Relaxed structures: PtCoO2

In PtCoO2, one Pt atom in 7 was replaced by V, Nb or Ta. All runs used one cell of 28 atoms, in which the atoms and the lattice relaxed.

V substituting for Pt in PtCoO2 (R-3m), 1 in 7, spin-polarized, relaxed in r2SCAN:
{"group": "R-3", "cell": {"a": 7.456, "c": 17.833}, "sites": [["Co", "3a", 0, 0, 0], ["Co", "18f", 0.0476, 0.2373, 0.667], ["O", "6c", 0, 0, 0.3884], ["O", "18f", 0.0479, 0.2392, 0.0543], ["O", "18f", 0.048, 0.2398, 0.2788], ["Pt", "18f", 0.0481, 0.2442, 0.1665], ["V", "3b", 0, 0, 0.5]]}

V substituting for Pt in PtCoO2 (R-3m), 1 in 7, spin-polarized, relaxed in PBEsol:
{"group": "R-3", "cell": {"a": 7.419, "c": 17.715}, "sites": [["Co", "3a", 0, 0, 0], ["Co", "18f", 0.0477, 0.2372, 0.6667], ["O", "6c", 0, 0, 0.3917], ["O", "18f", 0.0472, 0.2391, 0.0544], ["O", "18f", 0.0481, 0.2392, 0.279], ["Pt", "18f", 0.0486, 0.2441, 0.1667], ["V", "3b", 0, 0, 0.5]]}

V substituting for Pt in PtCoO2 (R-3m), 1 in 7, spin-polarized, relaxed in HSE06:
{"group": "R-3", "cell": {"a": 7.449, "c": 17.75}, "sites": [["Co", "3a", 0, 0, 0], ["Co", "18f", 0.0476, 0.2376, 0.6672], ["O", "6c", 0, 0, 0.3871], ["O", "18f", 0.0481, 0.2392, 0.054], ["O", "18f", 0.0481, 0.2402, 0.2789], ["Pt", "18f", 0.0479, 0.2441, 0.1665], ["V", "3b", 0, 0, 0.5]]}

Nb substituting for Pt in PtCoO2 (R-3m), 1 in 7, relaxed in r2SCAN:
{"group": "R-3", "cell": {"a": 7.494, "c": 17.902}, "sites": [["Co", "3b", 0, 0, 0.5], ["Co", "18f", 0.0476, 0.8083, 0.1678], ["Nb", "3a", 0, 0, 0], ["O", "6c", 0, 0, 0.111], ["O", "18f", 0.0476, 0.8081, 0.7789], ["O", "18f", 0.0477, 0.8087, 0.5541], ["Pt", "18f", 0.0481, 0.8032, 0.6666]]}

Nb substituting for Pt in PtCoO2 (R-3m), 1 in 7, relaxed in PBEsol:
{"group": "R-3", "cell": {"a": 7.455, "c": 17.83}, "sites": [["Co", "3a", 0, 0, 0], ["Co", "18f", 0.0477, 0.239, 0.6679], ["Nb", "3b", 0, 0, 0.5], ["O", "6c", 0, 0, 0.3895], ["O", "18f", 0.0475, 0.2389, 0.0542], ["O", "18f", 0.0476, 0.2395, 0.2788], ["Pt", "18f", 0.0476, 0.2444, 0.1666]]}

Nb substituting for Pt in PtCoO2 (R-3m), 1 in 7, relaxed in HSE06:
{"group": "R-3", "cell": {"a": 7.493, "c": 17.767}, "sites": [["Co", "3a", 0, 0, 0], ["Co", "18f", 0.0476, 0.2397, 0.6679], ["Nb", "3b", 0, 0, 0.5], ["O", "6c", 0, 0, 0.388], ["O", "18f", 0.0478, 0.24, 0.2792], ["O", "18f", 0.0481, 0.2393, 0.0537], ["Pt", "18f", 0.049, 0.2457, 0.1666]]}

Ta substituting for Pt in PtCoO2 (R-3m), 1 in 7, relaxed in r2SCAN:
{"group": "R-3", "cell": {"a": 7.492, "c": 17.913}, "sites": [["Co", "3b", 0, 0, 0.5], ["Co", "18f", 0.0476, 0.808, 0.1679], ["O", "6c", 0, 0, 0.1104], ["O", "18f", 0.0476, 0.8085, 0.5541], ["O", "18f", 0.0477, 0.8081, 0.779], ["Pt", "18f", 0.0488, 0.8026, 0.6666], ["Ta", "3a", 0, 0, 0]]}

Ta substituting for Pt in PtCoO2 (R-3m), 1 in 7, relaxed in PBEsol:
{"group": "R-3", "cell": {"a": 7.453, "c": 17.848}, "sites": [["Co", "3b", 0, 0, 0.5], ["Co", "18f", 0.0477, 0.8084, 0.168], ["O", "6c", 0, 0, 0.11], ["O", "18f", 0.0475, 0.8085, 0.5542], ["O", "18f", 0.0477, 0.8081, 0.7788], ["Pt", "18f", 0.0481, 0.8027, 0.6666], ["Ta", "3a", 0, 0, 0]]}

Ta substituting for Pt in PtCoO2 (R-3m), 1 in 7, relaxed in HSE06:
{"group": "R-3", "cell": {"a": 7.493, "c": 17.775}, "sites": [["Co", "3b", 0, 0, 0.5], ["Co", "18f", 0.0476, 0.8077, 0.1679], ["O", "6c", 0, 0, 0.1117], ["O", "18f", 0.0479, 0.8078, 0.7792], ["O", "18f", 0.0483, 0.8089, 0.5536], ["Pt", "18f", 0.0496, 0.8028, 0.6666], ["Ta", "3a", 0, 0, 0]]}
